Relaxed structures: Zr

In pure Zr, a fraction x of the Zr atoms was replaced by Hf. Every composition used one cell of 6 atoms, and the atoms and the lattice relaxed.

HfZr (P-3m1), relaxed in PBEsol (VASP) (doubtful):
{"group": "P-3m1", "cell": {"a": 4.945, "c": 6.167}, "sites": [["Hf", "1a", 0, 0, 0], ["Hf", "2d", "1/3", "2/3", 0.2493], ["Zr", "1b", 0, 0, 0.5], ["Zr", "2d", "1/3", "2/3", 0.7514]]}
